Relaxed structures: PdNi3

A uniaxial stress strained PdNi3 along [110]. Positive strain is tensile. Indices refer to the conventional cell of the ordered crystal (P4/mmm). On the cubic axes of the simpler crystal in which Ni and Pd aren't told apart, [110] is of the type <100>. The atoms and the rest of the lattice relaxed, so that the only stress is the imposed one.

PdNi3 (P4/mmm), -1.2% uniaxial strain along [110], spin-polarized, relaxed in PBE:
{"group": "Cmmm", "cell": {"a": 3.658, "b": 3.713, "c": 14.223}, "sites": [["Ni", "2a", 0, 0, 0], ["Ni", "2d", 0, 0, 0.5], ["Ni", "4k", 0, 0, 0.2676], ["Ni", "4l", 0, 0.5, 0.3832], ["Pd", "4l", 0, 0.5, 0.1334]]}

PdNi3 (P4/mmm), -2.4% uniaxial strain along [110], spin-polarized, relaxed in PBE:
{"group": "Cmmm", "cell": {"a": 3.614, "b": 3.726, "c": 14.314}, "sites": [["Ni", "2a", 0, 0, 0], ["Ni", "2d", 0, 0, 0.5], ["Ni", "4k", 0, 0, 0.2675], ["Ni", "4l", 0, 0.5, 0.3831], ["Pd", "4l", 0, 0.5, 0.1334]]}

PdNi3 (P4/mmm), -3.6% uniaxial strain along [110], spin-polarized, relaxed in PBE:
{"group": "Cmmm", "cell": {"a": 3.569, "b": 3.74, "c": 14.407}, "sites": [["Ni", "2a", 0, 0, 0], ["Ni", "2d", 0, 0, 0.5], ["Ni", "4k", 0, 0, 0.2673], ["Ni", "4l", 0, 0.5, 0.383], ["Pd", "4l", 0, 0.5, 0.1333]]}

PdNi3 (P4/mmm), -3.6% uniaxial strain along [110], other dimensions held, spin-polarized, relaxed in PBE:
{"group": "Cmmm", "cell": {"a": 3.569, "b": 3.703, "c": 14.134}, "sites": [["Ni", "2a", 0, 0, 0], ["Ni", "2d", 0, 0, 0.5], ["Ni", "4k", 0, 0, 0.2675], ["Ni", "4l", 0, 0.5, 0.3832], ["Pd", "4l", 0, 0.5, 0.1335]]}
